Relaxed structures: RbAu3Se2

A uniaxial stress strained RbAu3Se2 along [0001]. Positive strain is tensile. The atoms and the rest of the lattice relaxed, so that the only stress is the imposed one.

RbAu3Se2 (P-3m1), relaxed in WC (Quantum ESPRESSO):
{"group": "P-3m1", "cell": {"a": 6.029, "c": 5.321}, "sites": [["Au", "3e", 0, 0.5, 0], ["Rb", "1b", 0, 0, 0.5], ["Se", "2d", "1/3", "2/3", 0.328]]}

RbAu3Se2 (P-3m1), -0.75% uniaxial strain along [0001], relaxed in PBE (VASP):
{"group": "P-3m1", "cell": {"a": 6.298, "c": 5.593}, "sites": [["Au", "3e", 0, 0.5, 0], ["Rb", "1b", 0, 0, 0.5], ["Se", "2d", "1/3", "2/3", 0.2997]]}

RbAu3Se2 (P-3m1), -0.75% uniaxial strain along [0001], relaxed in WC (Quantum ESPRESSO):
{"group": "P-3m1", "cell": {"a": 6.041, "c": 5.284}, "sites": [["Au", "3e", 0, 0.5, 0], ["Rb", "1b", 0, 0, 0.5], ["Se", "2d", "1/3", "2/3", 0.3295]]}

RbAu3Se2 (P-3m1), +0.75% uniaxial strain along [0001], relaxed in PBE (VASP):
{"group": "P-3m1", "cell": {"a": 6.27, "c": 5.677}, "sites": [["Au", "3e", 0, 0.5, 0], ["Rb", "1b", 0, 0, 0.5], ["Se", "2d", "1/3", "2/3", 0.2972]]}

RbAu3Se2 (P-3m1), +0.75% uniaxial strain along [0001], relaxed in WC (Quantum ESPRESSO):
{"group": "P-3m1", "cell": {"a": 6.015, "c": 5.364}, "sites": [["Au", "3e", 0, 0.5, 0], ["Rb", "1b", 0, 0, 0.5], ["Se", "2d", "1/3", "2/3", 0.3264]]}

RbAu3Se2 (P-3m1), +1.5% uniaxial strain along [0001], relaxed in PBE (VASP):
{"group": "P-3m1", "cell": {"a": 6.256, "c": 5.719}, "sites": [["Au", "3e", 0, 0.5, 0], ["Rb", "1b", 0, 0, 0.5], ["Se", "2d", "1/3", "2/3", 0.296]]}

RbAu3Se2 (P-3m1), +1.5% uniaxial strain along [0001], relaxed in WC (Quantum ESPRESSO):
{"group": "P-3m1", "cell": {"a": 6.004, "c": 5.403}, "sites": [["Au", "3e", 0, 0.5, 0], ["Rb", "1b", 0, 0, 0.5], ["Se", "2d", "1/3", "2/3", 0.3248]]}

RbAu3Se2 (P-3m1), +1.5% uniaxial strain along [0001], other dimensions held, relaxed in PBE (VASP):
{"group": "P-3m1", "cell": {"a": 6.284, "c": 5.719}, "sites": [["Au", "3e", 0, 0.5, 0], ["Rb", "1b", 0, 0, 0.5], ["Se", "2d", "1/3", "2/3", 0.2942]]}

RbAu3Se2 (P-3m1), +1.5% uniaxial strain along [0001], other dimensions held, relaxed in WC (Quantum ESPRESSO):
{"group": "P-3m1", "cell": {"a": 6.027, "c": 5.403}, "sites": [["Au", "3e", 0, 0.5, 0], ["Rb", "1b", 0, 0, 0.5], ["Se", "2d", "1/3", "2/3", 0.3233]]}
